Relaxed structures: La3RhIn3Sn2

Films of La3RhIn3Sn2 with (10-10) faces were cut to different thicknesses. Each has the bulk's composition, and bare surfaces. Indices refer to the conventional cell of the ordered crystal (P-62m). The in-plane lattice was held at the bulk's, and all atoms relaxed.

The (10-10) surface of La3RhIn3Sn2 (P-62m), 6.6 Å film, relaxed in r2SCAN:
9
Lattice="4.6262 0 0 0 7.7668 0 0 0 18.2056" pbc="T T F"
La 0 2.489 6.602
Sn 2.313 0.082 6.73
In 2.313 4.776 7.629
In 2.313 1.884 9.103
Rh 0 3.593 9.103
La 0 7.014 9.103
In 2.313 4.776 10.576
Sn 2.313 0.082 11.475
La 0 2.489 11.604

The (10-10) surface of La3RhIn3Sn2 (P-62m), 6.6 Å film, relaxed in PBEsol:
9
Lattice="4.5584 0 0 0 7.6677 0 0 0 18.2056" pbc="T T F"
La 0 2.461 6.616
Sn 2.279 0.067 6.742
In 2.279 4.721 7.636
In 2.279 1.86 9.103
Rh 0 3.554 9.103
La 0 6.923 9.103
In 2.279 4.721 10.57
Sn 2.279 0.067 11.463
La 0 2.461 11.589

The (10-10) surface of La3RhIn3Sn2 (P-62m), 13.3 Å film, relaxed in r2SCAN:
18
Lattice="4.6262 0 0 0 7.7668 0 0 0 24.8462" pbc="T T F"
La 0 2.422 6.628
Sn 2.313 0.079 6.806
In 2.313 4.745 7.543
La 0 6.938 9.003
In 2.313 2.023 9.087
Rh 0 3.757 9.243
In 2.313 4.801 10.585
Sn 2.313 0.018 11.33
La 0 2.401 11.708
La 0 6.284 13.138
Sn 2.313 3.902 13.516
In 2.313 0.917 14.262
Rh 0 7.64 15.603
La 0 3.055 15.843
In 2.313 5.907 15.76
In 2.313 0.862 17.304
Sn 2.313 3.962 18.04
La 0 6.306 18.219

The (10-10) surface of La3RhIn3Sn2 (P-62m), 13.3 Å film, relaxed in PBEsol:
18
Lattice="4.5584 0 0 0 7.6677 0 0 0 24.8462" pbc="T T F"
La 0 2.402 6.687
Sn 2.279 0.071 6.847
In 2.279 4.698 7.597
In 2.279 1.988 9.125
La 0 6.864 9.053
Rh 0 3.708 9.269
In 2.279 4.739 10.623
Sn 2.279 0.015 11.338
La 0 2.351 11.732
La 0 6.185 13.114
Sn 2.279 3.848 13.508
In 2.279 0.905 14.223
Rh 0 7.542 15.578
In 2.279 5.822 15.722
La 0 3.03 15.793
In 2.279 0.864 17.249
Sn 2.279 3.905 17.999
La 0 6.236 18.159

The (10-10) surface of La3RhIn3Sn2 (P-62m), 19.9 Å film, relaxed in r2SCAN:
27
Lattice="4.6262 0 0 0 7.7668 0 0 0 31.4868" pbc="T T F"
La 0 2.428 6.566
Sn 2.313 0.096 6.743
In 2.313 4.749 7.482
La 0 6.924 8.938
In 2.313 2.028 9.038
Rh 0 3.794 9.204
In 2.313 4.791 10.533
Sn 2.313 0.003 11.273
La 0 2.382 11.647
La 0 6.255 13.097
Sn 2.313 3.886 13.511
In 2.313 0.881 14.203
La 0 3.028 15.743
In 2.313 5.99 15.743
Rh 0 7.749 15.743
In 2.313 0.881 17.284
Sn 2.313 3.886 17.976
La 0 6.255 18.39
La 0 2.382 19.84
Sn 2.313 0.003 20.213
In 2.313 4.791 20.954
Rh 0 3.794 22.283
In 2.313 2.028 22.449
La 0 6.924 22.549
In 2.313 4.749 24.005
Sn 2.313 0.096 24.744
La 0 2.428 24.921

The (10-10) surface of La3RhIn3Sn2 (P-62m), 19.9 Å film, relaxed in PBEsol:
27
Lattice="4.5584 0 0 0 7.6677 0 0 0 31.4868" pbc="T T F"
La 0 2.406 6.673
Sn 2.279 0.086 6.828
In 2.279 4.701 7.588
La 0 6.854 9.034
In 2.279 1.991 9.118
Rh 0 3.739 9.273
In 2.279 4.734 10.619
Sn 2.279 0 11.323
La 0 2.336 11.717
La 0 6.168 13.127
Sn 2.279 3.836 13.535
In 2.279 0.877 14.21
La 0 3.002 15.743
In 2.279 5.904 15.743
Rh 0 7.651 15.743
In 2.279 0.877 17.276
Sn 2.279 3.836 17.952
La 0 6.168 18.36
La 0 2.336 19.77
Sn 2.279 0 20.164
In 2.279 4.734 20.868
Rh 0 3.739 22.214
In 2.279 1.991 22.368
La 0 6.854 22.453
In 2.279 4.701 23.899
Sn 2.279 0.086 24.659
La 0 2.406 24.814
